Zr2SeTe3 (Pm)

Zr2SeTe3 was built from Mo2SeTe3 (Pm; itself made from MoTe2 by substitution) by replacing Mo by Zr.

Structure relaxed by r2SCAN+D3(BJ) in the program VASP. Also run on that structure: LDA (Quantum ESPRESSO). Relaxed separately: PBE+D3(BJ) (VASP).

Computing times, on virtual CPUs of a shared server
Method | k-points | One run
r2SCAN+D3(BJ) (VASP) | 5×9×3 | not given
PBE+D3(BJ) (VASP) | 5×9×3 | not given
LDA (Quantum ESPRESSO) | 5×9×3 | 6.2 min on 8 CPUs
SCAN (VASP) | 5×9×3 | not given
One run is the wall time to compute the 12-atom cell from scratch, at fixed geometry with those k-points, plus any analysis of its bands, orbitals and charges, which differs between methods.

The density of states is a broadened average over interpolated bands, and can be 20% or more from the value at the Fermi level itself.

The crystal is monoclinic (Pm). Its primitive cell in POSCAR format:
Zr2SeTe3
1.0
6.8032 0 -0.3804
0 3.9337 0
-1.4194 0 13.6656
Se Zr Te
2 4 6
Direct
0.379 0.5 0.8851
0.5495 0.5 0.3872
0.7422 0.5 0.996
0.2519 0 0.9925
0.7439 0 0.4952
0.2556 0.5 0.4965
0.6232 0 0.1304
0.8718 0 0.8649
0.1227 0.5 0.1264
0.4581 0 0.6316
0.9613 0.5 0.6284
0.0409 0 0.3657

Property | Method and value
Formation energy (eV/atom) | r2SCAN+D3(BJ) gives −1.176, PBE+D3(BJ) gives −0.977
Volume per atom (Å³) | r2SCAN+D3(BJ) gives 30.30, PBE+D3(BJ) gives 28.27
Density of states within 0.4 eV of E_F (states/eV per atom) | r2SCAN+D3(BJ) gives 0.18, PBE+D3(BJ) gives 0.31, LDA gives 0.27

It has no band gap in r2SCAN+D3(BJ), and the states at the Fermi level are mainly Zr d and Te p.